Relaxed structures: NbRu2Al

In NbRu2Al, every Al atom was replaced by Ti or Ta. Each began in the structure of NbRu2Al, and the atoms and the lattice relaxed within its symmetry.

NbRu2Ta (Fm-3m), unstable to distortion according to a learned potential, relaxed in LDA (GPAW):
{"group": "Fm-3m", "cell": {"a": 6.229}, "sites": [["Nb", "4b", 0, 0, 0.5], ["Ru", "8c", 0.25, 0.25, 0.25], ["Ta", "4a", 0, 0, 0]]}
